Relaxed structures: SrRhGeSi2

In SrRhGeSi2, every Sr atom was replaced by Ca or Ba. Each began in the structure of SrRhGeSi2, and the atoms and the lattice relaxed within its symmetry.

SrRhGeSi2 (I4mm), relaxed in LDA+SOC (VASP):
{"group": "I4mm", "cell": {"a": 4.233, "c": 10.105}, "sites": [["Ge", "2a", 0, 0, 0.4097], ["Rh", "2a", 0, 0, 0.6527], ["Si", "4b", 0, 0.5, 0.254], ["Sr", "2a", 0, 0, 0.998]]}

SrRhGeSi2 (I4mm), relaxed in r2SCAN+SOC (our DFT code):
{"group": "I4mm", "cell": {"a": 4.271, "c": 10.267}, "sites": [["Ge", "2a", 0, 0, 0.4077], ["Rh", "2a", 0, 0, 0.6536], ["Si", "4b", 0, 0.5, 0.2544], ["Sr", "2a", 0, 0, 0.9985]]}

SrRhGeSi2 (I4mm), relaxed in SCAN+rVV10 (VASP):
{"group": "I4mm", "cell": {"a": 4.255, "c": 10.14}, "sites": [["Ge", "2a", 0, 0, 0.4081], ["Rh", "2a", 0, 0, 0.6527], ["Si", "4b", 0, 0.5, 0.2541], ["Sr", "2a", 0, 0, 0.9995]]}

SrRhGeSi2 (I4mm), relaxed in HSEsol (our DFT code):
{"group": "I4mm", "cell": {"a": 4.222, "c": 10.161}, "sites": [["Ge", "2a", 0, 0, 0.4091], ["Rh", "2a", 0, 0, 0.6533], ["Si", "4b", 0, 0.5, 0.2541], ["Sr", "2a", 0, 0, 0.9979]]}

SrRhGeSi2 (I4mm), relaxed in AM05 (SIESTA):
{"group": "I4mm", "cell": {"a": 4.254, "c": 10.195}, "sites": [["Ge", "2a", 0, 0, 0.4075], ["Rh", "2a", 0, 0, 0.6525], ["Si", "4b", 0, 0.5, 0.2548], ["Sr", "2a", 0, 0, 0.9989]]}

CaRhGeSi2 (I4mm), relaxed in LDA+SOC (VASP):
{"group": "I4mm", "cell": {"a": 4.137, "c": 10.088}, "sites": [["Ca", "2a", 0, 0, 0.9955], ["Ge", "2a", 0, 0, 0.4122], ["Rh", "2a", 0, 0, 0.6503], ["Si", "4b", 0, 0.5, 0.2552]]}

CaRhGeSi2 (I4mm), relaxed in r2SCAN+SOC (our DFT code):
{"group": "I4mm", "cell": {"a": 4.169, "c": 10.226}, "sites": [["Ca", "2a", 0, 0, 0.9962], ["Ge", "2a", 0, 0, 0.4107], ["Rh", "2a", 0, 0, 0.6508], ["Si", "4b", 0, 0.5, 0.2554]]}

CaRhGeSi2 (I4mm), relaxed in SCAN+rVV10 (VASP):
{"group": "I4mm", "cell": {"a": 4.164, "c": 10.092}, "sites": [["Ca", "2a", 0, 0, 0.9964], ["Ge", "2a", 0, 0, 0.4115], ["Rh", "2a", 0, 0, 0.6509], ["Si", "4b", 0, 0.5, 0.2549]]}

CaRhGeSi2 (I4mm), relaxed in HSE06 (our DFT code):
{"group": "I4mm", "cell": {"a": 4.162, "c": 10.214}, "sites": [["Ca", "2a", 0, 0, 0.9967], ["Ge", "2a", 0, 0, 0.4111], ["Rh", "2a", 0, 0, 0.6509], ["Si", "4b", 0, 0.5, 0.2549]]}

CaRhGeSi2 (I4mm), relaxed in HSEsol (our DFT code):
{"group": "I4mm", "cell": {"a": 4.129, "c": 10.148}, "sites": [["Ca", "2a", 0, 0, 0.9961], ["Ge", "2a", 0, 0, 0.4116], ["Rh", "2a", 0, 0, 0.6506], ["Si", "4b", 0, 0.5, 0.2551]]}

CaRhGeSi2 (I4mm), relaxed in AM05 (SIESTA):
{"group": "I4mm", "cell": {"a": 4.155, "c": 10.189}, "sites": [["Ca", "2a", 0, 0, 0.997], ["Ge", "2a", 0, 0, 0.4102], ["Rh", "2a", 0, 0, 0.6498], ["Si", "4b", 0, 0.5, 0.2557]]}

BaRhGeSi2 (I4mm), relaxed in PBEsol (our DFT code):
{"group": "I4mm", "cell": {"a": 4.345, "c": 10.281}, "sites": [["Ba", "2a", 0, 0, 0], ["Ge", "2a", 0, 0, 0.4051], ["Rh", "2a", 0, 0, 0.6558], ["Si", "4b", 0, 0.5, 0.2538]]}

BaRhGeSi2 (I4mm), relaxed in LDA+SOC (VASP):
{"group": "I4mm", "cell": {"a": 4.329, "c": 10.213}, "sites": [["Ba", "2a", 0, 0, 0.9998], ["Ge", "2a", 0, 0, 0.4061], ["Rh", "2a", 0, 0, 0.6555], ["Si", "4b", 0, 0.5, 0.2535]]}

BaRhGeSi2 (I4mm), relaxed in r2SCAN+SOC (our DFT code):
{"group": "I4mm", "cell": {"a": 4.373, "c": 10.462}, "sites": [["Ba", "2a", 0, 0, 0.0007], ["Ge", "2a", 0, 0, 0.4016], ["Rh", "2a", 0, 0, 0.6578], ["Si", "4b", 0, 0.5, 0.2542]]}

BaRhGeSi2 (I4mm), relaxed in SCAN+rVV10 (VASP):
{"group": "I4mm", "cell": {"a": 4.349, "c": 10.339}, "sites": [["Ba", "2a", 0, 0, 0.0003], ["Ge", "2a", 0, 0, 0.4042], ["Rh", "2a", 0, 0, 0.6568], ["Si", "4b", 0, 0.5, 0.2536]]}

BaRhGeSi2 (I4mm), relaxed in HSE06 (our DFT code):
{"group": "I4mm", "cell": {"a": 4.349, "c": 10.414}, "sites": [["Ba", "2a", 0, 0, 0.9998], ["Ge", "2a", 0, 0, 0.4037], ["Rh", "2a", 0, 0, 0.6575], ["Si", "4b", 0, 0.5, 0.2537]]}

BaRhGeSi2 (I4mm), relaxed in HSEsol (our DFT code):
{"group": "I4mm", "cell": {"a": 4.316, "c": 10.312}, "sites": [["Ba", "2a", 0, 0, 0.9995], ["Ge", "2a", 0, 0, 0.405], ["Rh", "2a", 0, 0, 0.6567], ["Si", "4b", 0, 0.5, 0.2537]]}

BaRhGeSi2 (I4mm), relaxed in AM05 (SIESTA):
{"group": "I4mm", "cell": {"a": 4.355, "c": 10.303}, "sites": [["Ba", "2a", 0, 0, 0.0009], ["Ge", "2a", 0, 0, 0.4033], ["Rh", "2a", 0, 0, 0.6557], ["Si", "4b", 0, 0.5, 0.2543]]}

CaRhGeSi2 (I4mm), held on the lattice of SrRhGeSi2, relaxed in r2SCAN (our DFT code):
{"group": "I4mm", "cell": {"a": 4.273, "c": 10.259}, "sites": [["Ca", "2a", 0, 0, 0.9959], ["Ge", "2a", 0, 0, 0.4111], ["Rh", "2a", 0, 0, 0.6531], ["Si", "4b", 0, 0.5, 0.2542]]}

CaRhGeSi2 (I4mm), held on the lattice of SrRhGeSi2, relaxed in PBEsol (our DFT code):
{"group": "I4mm", "cell": {"a": 4.249, "c": 10.163}, "sites": [["Ca", "2a", 0, 0, 0.9964], ["Ge", "2a", 0, 0, 0.4113], ["Rh", "2a", 0, 0, 0.6523], ["Si", "4b", 0, 0.5, 0.2542]]}

CaRhGeSi2 (I4mm), held on the lattice of SrRhGeSi2, relaxed in LDA+SOC (VASP):
{"group": "I4mm", "cell": {"a": 4.233, "c": 10.105}, "sites": [["Ca", "2a", 0, 0, 0.9955], ["Ge", "2a", 0, 0, 0.4124], ["Rh", "2a", 0, 0, 0.6524], ["Si", "4b", 0, 0.5, 0.2541]]}

CaRhGeSi2 (I4mm), held on the lattice of SrRhGeSi2, relaxed in r2SCAN+SOC (our DFT code):
{"group": "I4mm", "cell": {"a": 4.271, "c": 10.268}, "sites": [["Ca", "2a", 0, 0, 0.9958], ["Ge", "2a", 0, 0, 0.4111], ["Rh", "2a", 0, 0, 0.6531], ["Si", "4b", 0, 0.5, 0.2543]]}

CaRhGeSi2 (I4mm), held on the lattice of SrRhGeSi2, relaxed in SCAN+rVV10 (VASP):
{"group": "I4mm", "cell": {"a": 4.255, "c": 10.14}, "sites": [["Ca", "2a", 0, 0, 0.9978], ["Ge", "2a", 0, 0, 0.4115], ["Rh", "2a", 0, 0, 0.652], ["Si", "4b", 0, 0.5, 0.2536]]}

CaRhGeSi2 (I4mm), held on the lattice of SrRhGeSi2, relaxed in HSE06 (our DFT code):
{"group": "I4mm", "cell": {"a": 4.257, "c": 10.238}, "sites": [["Ca", "2a", 0, 0, 0.9966], ["Ge", "2a", 0, 0, 0.4112], ["Rh", "2a", 0, 0, 0.653], ["Si", "4b", 0, 0.5, 0.2538]]}

CaRhGeSi2 (I4mm), held on the lattice of SrRhGeSi2, relaxed in HSEsol (our DFT code):
{"group": "I4mm", "cell": {"a": 4.222, "c": 10.161}, "sites": [["Ca", "2a", 0, 0, 0.9961], ["Ge", "2a", 0, 0, 0.4118], ["Rh", "2a", 0, 0, 0.6527], ["Si", "4b", 0, 0.5, 0.254]]}

CaRhGeSi2 (I4mm), held on the lattice of SrRhGeSi2, relaxed in AM05 (SIESTA):
{"group": "I4mm", "cell": {"a": 4.253, "c": 10.196}, "sites": [["Ca", "2a", 0, 0, 0.9972], ["Ge", "2a", 0, 0, 0.41], ["Rh", "2a", 0, 0, 0.652], ["Si", "4b", 0, 0.5, 0.2547]]}
